Relaxed structures: CaPbTi2O6

Hydrostatic pressure was applied to CaPbTi2O6. The atoms and the lattice relaxed at each pressure.

CaPbTi2O6 (P4/mmm), at 2 GPa, relaxed in PBEsol (Quantum ESPRESSO):
{"group": "P4/mmm", "cell": {"a": 3.866, "c": 7.742}, "sites": [["Ca", "1b", 0, 0, 0.5], ["O", "1c", 0.5, 0.5, 0], ["O", "1d", 0.5, 0.5, 0.5], ["O", "4i", 0, 0.5, 0.2611], ["Pb", "1a", 0, 0, 0], ["Ti", "2h", 0.5, 0.5, 0.2549]]}

CaPbTi2O6 (P4/mmm), at 4 GPa, relaxed in PBEsol (Quantum ESPRESSO):
{"group": "P4/mmm", "cell": {"a": 3.854, "c": 7.716}, "sites": [["Ca", "1b", 0, 0, 0.5], ["O", "1c", 0.5, 0.5, 0], ["O", "1d", 0.5, 0.5, 0.5], ["O", "4i", 0, 0.5, 0.2612], ["Pb", "1a", 0, 0, 0], ["Ti", "2h", 0.5, 0.5, 0.2549]]}

CaPbTi2O6 (P4/mmm), at 8 GPa, relaxed in PBEsol (Quantum ESPRESSO):
{"group": "P4/mmm", "cell": {"a": 3.83, "c": 7.668}, "sites": [["Ca", "1b", 0, 0, 0.5], ["O", "1c", 0.5, 0.5, 0], ["O", "1d", 0.5, 0.5, 0.5], ["O", "4i", 0, 0.5, 0.2614], ["Pb", "1a", 0, 0, 0], ["Ti", "2h", 0.5, 0.5, 0.2547]]}
